Relaxed structures: MgSiPAs

Biaxial strain was applied to MgSiPAs in the (0001) plane. Positive strain is tensile. Indices refer to the conventional cell of the ordered crystal (R3m). The atoms and the rest of the lattice relaxed, so that the only stress is the imposed one.

MgSiPAs (R3m), -3% biaxial strain in the (0001) plane, relaxed in PBEsol (VASP):
{"group": "R3m", "cell": {"a": 3.777, "c": 20.642}, "sites": [["As", "3a", 0, 0, 0.3866], ["Mg", "3a", 0, 0, 0.9963], ["P", "3a", 0, 0, 0.8717], ["Si", "3a", 0, 0, 0.4954]]}

MgSiPAs (R3m), -1.5% biaxial strain in the (0001) plane, relaxed in PBEsol (VASP):
{"group": "R3m", "cell": {"a": 3.836, "c": 20.454}, "sites": [["As", "3a", 0, 0, 0.6145], ["Mg", "3a", 0, 0, 0.0024], ["P", "3a", 0, 0, 0.1285], ["Si", "3a", 0, 0, 0.5046]]}

MgSiPAs (R3m), +1.5% biaxial strain in the (0001) plane, relaxed in PBEsol (VASP):
{"group": "R3m", "cell": {"a": 3.952, "c": 20.098}, "sites": [["As", "3a", 0, 0, 0.3833], ["Mg", "3a", 0, 0, 0], ["P", "3a", 0, 0, 0.8714], ["Si", "3a", 0, 0, 0.4954]]}

MgSiPAs (R3m), +3% biaxial strain in the (0001) plane, relaxed in PBEsol (VASP):
{"group": "R3m", "cell": {"a": 4.011, "c": 19.919}, "sites": [["As", "3a", 0, 0, 0.6179], ["Mg", "3a", 0, 0, 0.9989], ["P", "3a", 0, 0, 0.1287], ["Si", "3a", 0, 0, 0.5045]]}

MgSiPAs (R3m), +3% biaxial strain in the (0001) plane, other dimensions held, relaxed in PBEsol (VASP):
{"group": "R3m", "cell": {"a": 4.011, "c": 20.276}, "sites": [["As", "3a", 0, 0, 0.6169], ["Mg", "3a", 0, 0, 0.9992], ["P", "3a", 0, 0, 0.1289], ["Si", "3a", 0, 0, 0.505]]}
